Relaxed structures: TaW3

Films of TaW3 with (0001) faces were cut to different thicknesses. Each has the bulk's composition, and bare surfaces. Indices refer to the conventional cell of the ordered crystal (R-3m). On the cubic axes of the simpler crystal in which Ta and W aren't told apart, (0001) is of the type {111}. The in-plane lattice was held at the bulk's, and all atoms relaxed.

TaW3 (R-3m), relaxed in PBE:
{"group": "R-3m", "cell": {"a": 9.071, "c": 2.785}, "sites": [["Ta", "3b", 0, 0, 0.5], ["W", "9d", 0, 0.5, 0.5]]}

The (0001) surface of TaW3 (R-3m), 3.7 Å film, relaxed in PBE:
16
Lattice="9.0712 0 0 -4.5356 7.8559 0 0 0 15.7845" pbc="T T F"
Ta 0 5.237 6.647
W 2.619 1.512 6.778
W 6.452 1.512 6.778
W 4.536 4.832 6.778
Ta 0 0 7.187
W 4.536 0.018 7.71
W 2.283 3.919 7.71
W 6.788 3.919 7.71
W 0 2.601 8.074
W -2.283 6.555 8.074
W 2.283 6.555 8.074
Ta 4.536 2.619 8.598
W 1.917 1.107 9.006
W 7.155 1.107 9.006
W 4.536 5.643 9.006
Ta 0 5.237 9.138

The (0001) surface of TaW3 (R-3m), 4.6 Å film, relaxed in PBE:
20
Lattice="9.0712 0 0 -4.5356 7.8559 0 0 0 16.7127" pbc="T T F"
Ta 0 5.237 6.682
W 2.306 1.331 6.754
W 6.766 1.331 6.754
W 4.536 5.194 6.754
Ta 0 0 7.438
W -2.263 3.931 7.528
W 2.263 3.931 7.528
W 0 7.85 7.528
W 0 2.619 8.356
Ta 4.536 2.619 8.356
W -2.268 6.547 8.356
W 2.268 6.547 8.356
W 2.263 1.306 9.185
W 6.809 1.306 9.185
W 4.536 5.243 9.185
Ta 0 5.237 9.274
Ta 0 0 10.03
W 4.536 0.044 9.959
W 2.306 3.906 9.959
W 6.766 3.906 9.959

The (0001) surface of TaW3 (R-3m), 5.6 Å film, relaxed in PBE:
24
Lattice="9.0712 0 0 -4.5356 7.8559 0 0 0 17.6409" pbc="T T F"
Ta 0 5.237 6.656
W 2.327 1.343 6.87
W 6.745 1.343 6.87
W 4.536 5.169 6.87
Ta 0 0 7.438
W -2.225 3.953 7.534
W 2.225 3.953 7.534
W 0 7.807 7.534
Ta 4.536 2.619 8.158
W 0 2.617 8.254
W -2.269 6.547 8.254
W 2.269 6.547 8.254
W 2.266 1.308 9.387
W 6.805 1.308 9.387
W 4.536 5.239 9.387
Ta 0 5.237 9.483
W 4.536 0.049 10.107
W 2.311 3.903 10.107
W 6.761 3.903 10.107
Ta 0 0 10.203
W 0 2.686 10.77
W -2.209 6.513 10.77
W 2.209 6.513 10.77
Ta 4.536 2.619 10.985
